Relaxed structures: Zr3CN2

The amount of Ta in Zr3CN2 was varied, by putting it in place of one Zr atom (next to 6 N) in cells of 24 and 12 atoms. In each cell the atoms and the lattice relaxed.

Ta substituting for Zr (next to 6 N) in Zr3CN2 (P-3m1), 8.33% Ta, relaxed in PBE (GPAW):
{"group": "P-3m1", "cell": {"a": 6.524, "c": 7.974}, "sites": [["C", "1a", 0, 0, 0], ["C", "3e", 0, 0.5, 0], ["N", "2d", "1/3", "2/3", 0.6608], ["N", "6i", 0.1634, 0.3267, 0.3418], ["Ta", "1b", 0, 0, 0.5], ["Zr", "2d", "1/3", "2/3", 0.1659], ["Zr", "3f", 0, 0.5, 0.5], ["Zr", "6i", 0.1662, 0.3325, 0.834]]}

Ta substituting for Zr (next to 6 N) in Zr3CN2 (P-3m1), 16.7% Ta, relaxed in PBE (GPAW):
12
Lattice="1.6268 -2.8178 0 1.6268 2.8178 0 0 0 15.8748" pbc="T T T"
C 0 0 0.051
Zr 1.627 -0.939 1.373
N 1.627 0.939 2.783
Ta 0 0 3.969
N 1.627 -0.939 5.155
Zr 1.627 0.939 6.565
C 0 0 7.886
Zr 1.627 -0.939 9.222
N 1.627 0.939 10.609
Zr 0 0 11.906
N 1.627 -0.939 13.203
Zr 1.627 0.939 14.59
